Relaxed structures: GaAl2N3

One point defect at a time was put into GaAl2N3: N vacancy (next to 1 Al and 3 Ga); Ga-on-Al antisite (site 1 of 2). The perfect cell has 24 atoms. Its lattice was held, and the atoms relaxed.

A neutral Ga-on-Al antisite (site 1 of 2) in GaAl2N3 (P3m1), 24-atom cell, relaxed in PBEsol (VASP):
{"group": "P3m1", "cell": {"a": 6.248, "c": 7.65}, "sites": [["Al", "1b", "1/3", "2/3", 0.6698], ["Al", "3d", 0.0004, 0.5002, 0.9975], ["Al", "3d", 0.3343, 0.1671, 0.6675], ["Ga", "1a", 0, 0, 0.9972], ["Ga", "1c", "2/3", "1/3", 0.3325], ["Ga", "3d", 0.1674, 0.3347, 0.3349], ["N", "1a", 0, 0, 0.2502], ["N", "1b", "1/3", "2/3", 0.9175], ["N", "1c", "2/3", "1/3", 0.5872], ["N", "3d", 0.0004, 0.5002, 0.2439], ["N", "3d", 0.1669, 0.3338, 0.5901], ["N", "3d", 0.3406, 0.1703, 0.9145]]}
